Orthorhombic NaSrCrO3 from first principles

The starting structure is that of KBaFeO3 (Cmce), with Fe replaced by Cr, K replaced by Na, and Ba replaced by Sr.

VASP relaxed the atoms and the lattice in PBE+U, with PBE PAW potentials (O, Na_pv, Cr_pv, Sr_sv), a 520 eV cutoff, Gaussian smearing of 0.05 eV, U = 3.7 eV on Cr d and 5×5×2 k-points along the computed cell's own vectors. r2SCAN was run once at that geometry, with no U, from the same starting spins. Its potential for Cr has the 3p shell in the core. The spins are collinear and spin–orbit coupling is left out, so no moment has an orbital part. An atom's moment is the part within a sphere round it, so the atoms' moments needn't add up to the cell's. In a test, such moments on V to Ni lay typically 0.2 to 0.4 μB from measured ordered moments. In a test, a search of spin orders like the one below ended with antiparallel spins for three in four known antiferromagnets, and with parallel ones for seven in eight ferromagnets.

Computing times, on virtual CPUs of a shared Intel Xeon server
Method | k-points | Work | Runs | Total CPU time
PBE+U (VASP) | 5×5×2 | 1 cell of 24 atoms, relaxed | 4 | 2.7 h
r2SCAN (VASP) | 5×5×2 | 1 cell of 24 atoms, fixed geometry | 1 | 2.1 h
A total includes any relaxation, mostly from another method's geometry, and further runs for band edges, spin states, other properties or references, whose cells and meshes can differ.

The PBE+U formation energy is against the pure elements, each relaxed by the same method but with no U on Cr. It includes the fitted corrections of Wang et al. (2021) that the Materials Project uses: −0.687 eV for each O and −1.999 eV for each Cr. In a test on known compounds, such values lay typically 0.05 eV per atom from measured enthalpies, and over 0.18 in one case of ten. It doesn't show whether the crystal is stable against other compounds.

Property | Method and value
Net spin moment of the 24-atom cell | PBE+U gives 12.00 μB, r2SCAN gives 12.00 μB
Formation energy | PBE+U gives −2.257 eV/atom
Volume | PBE+U gives 15.76 Å³ per atom

In PBE+U the state given has parallel spins, and a gap at the computed k-points. Its spins started with sizes of 4 μB on Cr. The crystal was first relaxed from a start with parallel spins, and two other patterns of signs were then tried at that geometry. The first state is the one given. The nearest other had antiparallel spins that cancel, and lay within 1 meV per atom of Cr of it, above or below. So small a difference leaves the true order open. The relaxation kept the symmetry of the atoms and their starting spins. Any distortions of under 0.02 Å were then averaged out.

The crystal is orthorhombic, Cmce (No. 64), with a = 5.355 Å, b = 11.321 Å, c = 12.478 Å. These and the sites are of the conventional cell, and the computed one has 24 atoms.

Element | Site | Position | Spin moment in PBE+U (μB) | Spin moment in r2SCAN (μB)
O | 8e | 1/4, 0.1786, 1/4 | 0.02 | 0.06
O | 8f | 0, 0.4310, 0.1326 | −0.03 | 0.00
O | 8f | 0, 0.1776, 0.0509 | 0.00 | 0.04
Na | 8f | 0, 0.0104, 0.1744 | 0.00 | 0.00
Cr | 8f | 0, 0.2722, 0.1762 | 2.82 | 2.69
Sr | 8f | 0, 0.1437, 0.4321 | 0.01 | 0.01